Computed properties of In2GeMoS8 (I-4m2)

This crystal was built from Y2GeMoS8 (I-4m2; itself made from YPO4 by substitution) by replacing Y by In.

How was it computed?
Structure relaxed by PBEsol in the program VASP. Relaxed separately: the machine-learned potential SevenNet-0.

Computing times, on virtual CPUs of a shared server
Method | k-points | One run
PBEsol (VASP) | 5×5×5 | 4 min on 4 CPUs
SevenNet-0 | n/a | under 1 s on 1 CPU
One run is the wall time to compute the 12-atom cell from scratch, at fixed geometry with those k-points, plus any analysis of its bands, orbitals and charges, which differs between methods.

The cell's proportions changed by 58% as it relaxed. A machine-learned potential finds that this structure, once disturbed, distorts and gains at least 22 meV per atom. The formation energy's elemental references include the S8 molecule.

What does the calculation predict?
Property | PBEsol | SevenNet-0
Formation energy (eV/atom) | −0.233 | −0.353
Volume per atom (Å³) | 37.33 | 43.88

It has no band gap in PBEsol.

What is known of its stability?
At 0 K, SevenNet-0 finds it unstable, with imaginary vibration at the zone centre (down to 27i cm⁻¹).

Where are the atoms?
Tetragonal, I-4m2 (No. 119), with a = 11.986 Å, c = 6.237 Å
S 8i (0.1477, 0, 0.286), 8i (0, 0.3541, 0.030)
Ge 2c (0, 1/2, 1/4)
In 2a (0, 0, 0), 2d (1/2, 0, 1/4)
Mo 2b (0, 0, 1/2)

Ge has 4 S at 2.22 Å.